Relaxed structures: BaZnCd6

Biaxial strain was applied to BaZnCd6 in the (110) plane. Positive strain is tensile. Indices refer to the conventional cell of the ordered crystal (P4/mmm). The atoms and the rest of the lattice relaxed, so that the only stress is the imposed one.

BaZnCd6 (P4/mmm), relaxed in LDA (SIESTA):
{"group": "P4/mmm", "cell": {"a": 4.548, "c": 9.119}, "sites": [["Ba", "1a", 0, 0, 0], ["Cd", "2h", 0.5, 0.5, 0.1521], ["Cd", "4i", 0, 0.5, 0.3384], ["Zn", "1b", 0, 0, 0.5]]}

BaZnCd6 (P4/mmm), -1% biaxial strain in the (110) plane, relaxed in r2SCAN (our DFT code):
{"group": "Cmmm", "cell": {"a": 6.581, "b": 6.736, "c": 9.188}, "sites": [["Ba", "2a", 0, 0, 0], ["Cd", "4l", 0, 0.5, 0.1545], ["Cd", "8m", 0.25, 0.25, 0.3384], ["Zn", "2d", 0, 0, 0.5]]}

BaZnCd6 (P4/mmm), -1% biaxial strain in the (110) plane, relaxed in PBEsol (our DFT code):
{"group": "Cmmm", "cell": {"a": 6.484, "b": 6.639, "c": 9.106}, "sites": [["Ba", "2a", 0, 0, 0], ["Cd", "4l", 0, 0.5, 0.1533], ["Cd", "8m", 0.25, 0.25, 0.3379], ["Zn", "2d", 0, 0, 0.5]]}

BaZnCd6 (P4/mmm), -1% biaxial strain in the (110) plane, relaxed in HSE06 (our DFT code):
{"group": "Cmmm", "cell": {"a": 6.616, "b": 6.746, "c": 9.362}, "sites": [["Ba", "2a", 0, 0, 0], ["Cd", "4l", 0, 0.5, 0.1521], ["Cd", "8m", 0.25, 0.25, 0.3384], ["Zn", "2d", 0, 0, 0.5]]}

BaZnCd6 (P4/mmm), -1% biaxial strain in the (110) plane, relaxed in LDA (SIESTA):
{"group": "Cmmm", "cell": {"a": 6.368, "b": 6.511, "c": 9.025}, "sites": [["Ba", "2a", 0, 0, 0], ["Cd", "4l", 0, 0.5, 0.1524], ["Cd", "8m", 0.25, 0.25, 0.338], ["Zn", "2d", 0, 0, 0.5]]}

BaZnCd6 (P4/mmm), +1% biaxial strain in the (110) plane, relaxed in r2SCAN (our DFT code):
{"group": "Cmmm", "cell": {"a": 6.566, "b": 6.714, "c": 9.374}, "sites": [["Ba", "2a", 0, 0, 0], ["Cd", "4l", 0, 0.5, 0.154], ["Cd", "8m", 0.25, 0.25, 0.3391], ["Zn", "2d", 0, 0, 0.5]]}

BaZnCd6 (P4/mmm), +1% biaxial strain in the (110) plane, relaxed in PBEsol (our DFT code):
{"group": "Cmmm", "cell": {"a": 6.469, "b": 6.615, "c": 9.29}, "sites": [["Ba", "2a", 0, 0, 0], ["Cd", "4l", 0, 0.5, 0.1526], ["Cd", "8m", 0.25, 0.25, 0.3385], ["Zn", "2d", 0, 0, 0.5]]}

BaZnCd6 (P4/mmm), +1% biaxial strain in the (110) plane, relaxed in HSE06 (our DFT code):
{"group": "Cmmm", "cell": {"a": 6.63, "b": 6.749, "c": 9.551}, "sites": [["Ba", "2a", 0, 0, 0], ["Cd", "4l", 0, 0.5, 0.1521], ["Cd", "8m", 0.25, 0.25, 0.3393], ["Zn", "2d", 0, 0, 0.5]]}

BaZnCd6 (P4/mmm), +1% biaxial strain in the (110) plane, relaxed in LDA (SIESTA):
{"group": "Cmmm", "cell": {"a": 6.36, "b": 6.496, "c": 9.208}, "sites": [["Ba", "2a", 0, 0, 0], ["Cd", "4l", 0, 0.5, 0.1518], ["Cd", "8m", 0.25, 0.25, 0.3387], ["Zn", "2d", 0, 0, 0.5]]}

BaZnCd6 (P4/mmm), +2% biaxial strain in the (110) plane, relaxed in r2SCAN (our DFT code):
{"group": "Cmmm", "cell": {"a": 6.497, "b": 6.78, "c": 9.467}, "sites": [["Ba", "2a", 0, 0, 0], ["Cd", "4l", 0, 0.5, 0.154], ["Cd", "8m", 0.25, 0.25, 0.3395], ["Zn", "2d", 0, 0, 0.5]]}

BaZnCd6 (P4/mmm), +2% biaxial strain in the (110) plane, relaxed in PBEsol (our DFT code):
{"group": "Cmmm", "cell": {"a": 6.4, "b": 6.68, "c": 9.382}, "sites": [["Ba", "2a", 0, 0, 0], ["Cd", "4l", 0, 0.5, 0.1525], ["Cd", "8m", 0.25, 0.25, 0.3388], ["Zn", "2d", 0, 0, 0.5]]}

BaZnCd6 (P4/mmm), +2% biaxial strain in the (110) plane, relaxed in HSE06 (our DFT code):
{"group": "Cmmm", "cell": {"a": 6.586, "b": 6.816, "c": 9.645}, "sites": [["Ba", "2a", 0, 0, 0], ["Cd", "4l", 0, 0.5, 0.1524], ["Cd", "8m", 0.25, 0.25, 0.3397], ["Zn", "2d", 0, 0, 0.5]]}

BaZnCd6 (P4/mmm), +2% biaxial strain in the (110) plane, relaxed in LDA (SIESTA):
{"group": "Cmmm", "cell": {"a": 6.294, "b": 6.56, "c": 9.299}, "sites": [["Ba", "2a", 0, 0, 0], ["Cd", "4l", 0, 0.5, 0.1517], ["Cd", "8m", 0.25, 0.25, 0.3391], ["Zn", "2d", 0, 0, 0.5]]}

BaZnCd6 (P4/mmm), +2% biaxial strain in the (110) plane, other dimensions held, relaxed in r2SCAN (our DFT code):
{"group": "Cmmm", "cell": {"a": 6.648, "b": 6.78, "c": 9.467}, "sites": [["Ba", "2a", 0, 0, 0], ["Cd", "4l", 0, 0.5, 0.1547], ["Cd", "8m", 0.25, 0.25, 0.3395], ["Zn", "2d", 0, 0, 0.5]]}

BaZnCd6 (P4/mmm), +2% biaxial strain in the (110) plane, other dimensions held, relaxed in PBEsol (our DFT code):
{"group": "Cmmm", "cell": {"a": 6.549, "b": 6.68, "c": 9.382}, "sites": [["Ba", "2a", 0, 0, 0], ["Cd", "4l", 0, 0.5, 0.1533], ["Cd", "8m", 0.25, 0.25, 0.3388], ["Zn", "2d", 0, 0, 0.5]]}

BaZnCd6 (P4/mmm), +2% biaxial strain in the (110) plane, other dimensions held, relaxed in HSE06 (our DFT code):
{"group": "Cmmm", "cell": {"a": 6.682, "b": 6.816, "c": 9.645}, "sites": [["Ba", "2a", 0, 0, 0], ["Cd", "4l", 0, 0.5, 0.1526], ["Cd", "8m", 0.25, 0.25, 0.3397], ["Zn", "2d", 0, 0, 0.5]]}

BaZnCd6 (P4/mmm), +2% biaxial strain in the (110) plane, other dimensions held, relaxed in LDA (SIESTA):
{"group": "Cmmm", "cell": {"a": 6.432, "b": 6.56, "c": 9.299}, "sites": [["Ba", "2a", 0, 0, 0], ["Cd", "4l", 0, 0.5, 0.1525], ["Cd", "8m", 0.25, 0.25, 0.3391], ["Zn", "2d", 0, 0, 0.5]]}
